Sb3GaPAs3 (R3m)

Sb3GaPAs3 was derived from In3GaPAs3 (R3m; itself made from InAs by substitution) by replacing In by Sb.

How was it computed?
We optimised the atoms and lattice with plane-wave PBEsol in VASP, keeping the symmetry. For comparison we relaxed it with the machine-learned potential PET-OMAD-S.

Computing times, on virtual CPUs of a shared Intel Xeon server
Method | k-points | One run
PBEsol (VASP) | 11×11×11 | 4.3 min on 2 CPUs
PET-OMAD-S | n/a | under 1 s on 1 CPU
One run is the wall time to compute the 8-atom cell from scratch, at fixed geometry with those k-points, plus any analysis of its bands, orbitals and charges, which differs between methods.

The cell's proportions changed by 50% as it relaxed. A machine-learned potential finds that this structure, once disturbed, distorts and gains at least 20 meV per atom. The formation energy's elemental references include orthorhombic P.

Where are the atoms?
The crystal is trigonal (R3m). Its primitive cell in POSCAR format:
Sb3GaPAs3
1.0
3.8428 0 0
-1.9214 -3.328 0
0 2.2186 -18.9493
P Ga As Sb
1 1 3 3
Direct
0.262 0.5239 0.7859
0.9393 0.8786 0.8178
0.9858 0.9716 0.9574
0.7444 0.4889 0.2333
0.5045 0.0089 0.5134
0.6787 0.3574 0.0362
0.4376 0.8753 0.3129
0.1977 0.3954 0.5931

Ga has 1 As at 2.64 and 3 P at 2.30 Å; Sb has 3 As at 2.67 to 2.68 Å.

What does the calculation predict?
Formation energy (eV/atom): PBEsol gives 0.097, PET-OMAD-S gives 0.072
Volume per atom (Å³): PBEsol gives 30.29, PET-OMAD-S gives 31.30
Highest TO phonon at Γ (cm⁻¹): PET-OMAD-S gives 380

It has no band gap in PBEsol.

What is known of its stability?
At 0 K, PBEsol in the program Quantum ESPRESSO finds a vibration that is very soft or unstable. In PBEsol it is unstable against its elements.